Relaxed structures: HfAu2In

In HfAu2In, every In atom was replaced by Al, Zn or Ga. Each began in the structure of HfAu2In, and the atoms and the lattice relaxed within its symmetry.

HfAu2In (Fm-3m), relaxed in LDA (ABINIT):
{"group": "Fm-3m", "cell": {"a": 6.617}, "sites": [["Au", "8c", 0.25, 0.25, 0.25], ["Hf", "4a", 0, 0, 0], ["In", "4b", 0, 0, 0.5]]}

HfAu2Al (Fm-3m), relaxed in LDA (ABINIT):
{"group": "Fm-3m", "cell": {"a": 6.47}, "sites": [["Al", "4b", 0, 0, 0.5], ["Au", "8c", 0.25, 0.25, 0.25], ["Hf", "4a", 0, 0, 0]]}

HfAu2Zn (Fm-3m), relaxed in PBEsol (VASP):
{"group": "Fm-3m", "cell": {"a": 6.488}, "sites": [["Au", "8c", 0.25, 0.25, 0.25], ["Hf", "4a", 0, 0, 0], ["Zn", "4b", 0, 0, 0.5]]}

HfAu2Zn (Fm-3m), relaxed in LDA (ABINIT):
{"group": "Fm-3m", "cell": {"a": 6.417}, "sites": [["Au", "8c", 0.25, 0.25, 0.25], ["Hf", "4a", 0, 0, 0], ["Zn", "4b", 0, 0, 0.5]]}

HfAu2Ga (Fm-3m), relaxed in LDA (ABINIT):
{"group": "Fm-3m", "cell": {"a": 6.474}, "sites": [["Au", "8c", 0.25, 0.25, 0.25], ["Ga", "4b", 0, 0, 0.5], ["Hf", "4a", 0, 0, 0]]}

HfAu2Al (Fm-3m), held on the lattice of HfAu2In, relaxed in PBEsol (VASP):
{"group": "Fm-3m", "cell": {"a": 6.686}, "sites": [["Al", "4b", 0, 0, 0.5], ["Au", "8c", 0.25, 0.25, 0.25], ["Hf", "4a", 0, 0, 0]]}

HfAu2Al (Fm-3m), held on the lattice of HfAu2In, relaxed in LDA (ABINIT):
{"group": "Fm-3m", "cell": {"a": 6.617}, "sites": [["Al", "4b", 0, 0, 0.5], ["Au", "8c", 0.25, 0.25, 0.25], ["Hf", "4a", 0, 0, 0]]}
